Relaxed structures: TiPBr

Biaxial strain was applied to TiPBr in the (0001) plane. Positive strain is tensile. Indices refer to the conventional cell of the ordered crystal (P3m1). The atoms and the rest of the lattice relaxed, so that the only stress is the imposed one.

TiPBr (P3m1), -0.5% biaxial strain in the (0001) plane, relaxed in PBE+D3(BJ) (VASP):
{"group": "P3m1", "cell": {"a": 3.473, "c": 5.903}, "sites": [["Br", "1b", "1/3", "2/3", 0.2728], ["P", "1c", "2/3", "1/3", 0.7551], ["Ti", "1a", 0, 0, 0.9721]]}

TiPBr (P3m1), -1% biaxial strain in the (0001) plane, relaxed in PBE+D3(BJ) (VASP):
{"group": "P3m1", "cell": {"a": 3.456, "c": 5.912}, "sites": [["Br", "1c", "2/3", "1/3", 0.7266], ["P", "1a", 0, 0, 0.2458], ["Ti", "1b", "1/3", "2/3", 0.0276]]}

TiPBr (P3m1), -1.5% biaxial strain in the (0001) plane, relaxed in PBE+D3(BJ) (VASP):
{"group": "P3m1", "cell": {"a": 3.438, "c": 5.921}, "sites": [["Br", "1c", "2/3", "1/3", 0.726], ["P", "1a", 0, 0, 0.2468], ["Ti", "1b", "1/3", "2/3", 0.0272]]}

TiPBr (P3m1), -1.5% biaxial strain in the (0001) plane, other dimensions held, relaxed in PBE+D3(BJ) (VASP):
{"group": "P3m1", "cell": {"a": 3.438, "c": 5.893}, "sites": [["Br", "1c", "2/3", "1/3", 0.725], ["P", "1a", 0, 0, 0.2477], ["Ti", "1b", "1/3", "2/3", 0.0272]]}
